Relaxed structures: VPd2NiGe2

Films of VPd2NiGe2 with (100) faces were cut to different thicknesses. Each has the bulk's composition, and bare surfaces. Indices refer to the conventional cell of the ordered crystal (P21/m). The in-plane lattice was held at the bulk's, and all atoms relaxed.

The (100) surface of VPd2NiGe2 (P21/m), 6.2 Å film, relaxed in r2SCAN:
12
Lattice="3.4357 0 0 0 7.8651 0 0 0 17.2757" pbc="T T F"
Pd 2.577 3.968 6.595
Pd 2.577 7.827 6.632
Ge 0.859 5.819 6.691
Ge 0.859 1.951 6.991
Ni 0.859 3.747 8.615
V 2.577 5.746 8.64
V 0.859 7.615 8.636
Ni 2.577 1.749 8.661
Ge 2.577 3.546 10.284
Pd 0.859 5.534 10.644
Ge 2.577 7.543 10.584
Pd 0.859 1.529 10.68

The (100) surface of VPd2NiGe2 (P21/m), 6.2 Å film, relaxed in PBEsol:
12
Lattice="3.391 0 0 0 7.8864 0 0 0 17.2757" pbc="T T F"
Pd 2.543 3.986 6.617
Pd 2.543 7.85 6.648
Ge 0.848 5.852 6.668
Ge 0.848 1.962 6.976
Ni 0.848 3.754 8.62
V 2.543 5.757 8.643
V 0.848 7.641 8.633
Ni 2.543 1.757 8.656
Ge 2.543 3.55 10.3
Pd 0.848 5.548 10.627
Ge 2.543 7.546 10.608
Pd 0.848 1.526 10.659

The (100) surface of VPd2NiGe2 (P21/m), 12.4 Å film, relaxed in r2SCAN:
24
Lattice="3.4357 0 0 0 7.8651 0 0 0 23.4644" pbc="T T F"
Pd 2.577 3.915 6.595
Pd 2.577 7.792 6.577
Ge 0.859 5.767 6.674
Ge 0.859 1.922 6.975
Ni 2.577 1.744 8.624
Ni 0.859 3.725 8.639
V 2.577 5.72 8.625
V 0.859 7.58 8.568
Ge 2.577 3.57 10.266
Ge 2.577 7.577 10.442
Pd 0.859 1.563 10.701
Pd 0.859 5.507 10.765
Pd 2.577 2.738 12.7
Pd 2.577 6.682 12.763
Ge 0.859 0.668 13.022
Ge 0.859 4.675 13.198
V 0.859 2.525 14.839
Ni 2.577 4.52 14.825
Ni 0.859 6.501 14.841
V 2.577 0.665 14.897
Ge 2.577 6.323 16.49
Ge 2.577 2.478 16.79
Pd 0.859 0.453 16.887
Pd 0.859 4.33 16.869

The (100) surface of VPd2NiGe2 (P21/m), 18.6 Å film, relaxed in r2SCAN:
36
Lattice="3.4357 0 0 0 7.8651 0 0 0 29.653" pbc="T T F"
Pd 2.577 7.745 6.545
Pd 2.577 3.868 6.558
Ge 0.859 5.72 6.642
Ge 0.859 1.872 6.941
V 0.859 7.529 8.538
Ni 2.577 1.692 8.591
Ni 0.859 3.675 8.6
V 2.577 5.67 8.59
Ge 2.577 3.522 10.227
Ge 2.577 7.52 10.418
Pd 0.859 1.509 10.668
Pd 0.859 5.455 10.733
Pd 2.577 2.706 12.648
Pd 2.577 6.639 12.743
Ge 0.859 0.626 12.997
Ge 0.859 4.648 13.186
V 0.859 2.493 14.781
Ni 2.577 4.508 14.805
Ni 0.859 6.486 14.848
V 2.577 0.635 14.872
Ge 2.577 6.345 16.467
Ge 2.577 2.502 16.656
Pd 0.859 4.355 16.91
Pd 0.859 0.423 17.005
Pd 2.577 5.538 18.92
Pd 2.577 1.619 18.985
Ge 0.859 3.473 19.235
Ge 0.859 7.471 19.426
Ni 0.859 1.436 21.062
V 2.577 3.464 21.115
V 0.859 5.324 21.063
Ni 2.577 7.318 21.053
Ge 2.577 1.256 22.712
Ge 2.577 5.273 23.011
Pd 0.859 3.248 23.108
Pd 0.859 7.126 23.095

The (100) surface of VPd2NiGe2 (P21/m), 18.6 Å film, relaxed in PBEsol:
36
Lattice="3.391 0 0 0 7.8864 0 0 0 29.653" pbc="T T F"
Pd 2.543 3.97 6.645
Pd 2.543 7.85 6.621
Ge 0.848 5.835 6.685
Ge 0.848 1.971 6.987
Ni 2.543 1.787 8.646
V 0.848 7.645 8.596
Ni 0.848 3.772 8.672
V 2.543 5.773 8.653
Ge 2.543 3.621 10.313
Ge 2.543 7.621 10.49
Pd 0.848 1.6 10.693
Pd 0.848 5.565 10.755
Pd 2.543 2.712 12.688
Pd 2.543 6.662 12.781
Ge 0.848 0.64 12.984
Ge 0.848 4.663 13.16
V 0.848 2.503 14.781
Ni 2.543 4.519 14.795
V 2.543 0.633 14.872
Ni 0.848 6.504 14.858
Ge 2.543 6.36 16.493
Ge 2.543 2.497 16.669
Pd 0.848 4.361 16.872
Pd 0.848 0.425 16.965
Pd 2.543 5.458 18.898
Pd 2.543 1.537 18.96
Ge 0.848 3.402 19.163
Ge 0.848 7.402 19.34
Ni 0.848 1.35 21.007
V 0.848 5.251 21
Ni 2.543 7.251 20.981
V 2.543 3.378 21.057
Ge 2.543 1.166 22.666
Pd 0.848 3.173 23.032
Ge 2.543 5.188 22.968
Pd 0.848 7.053 23.008
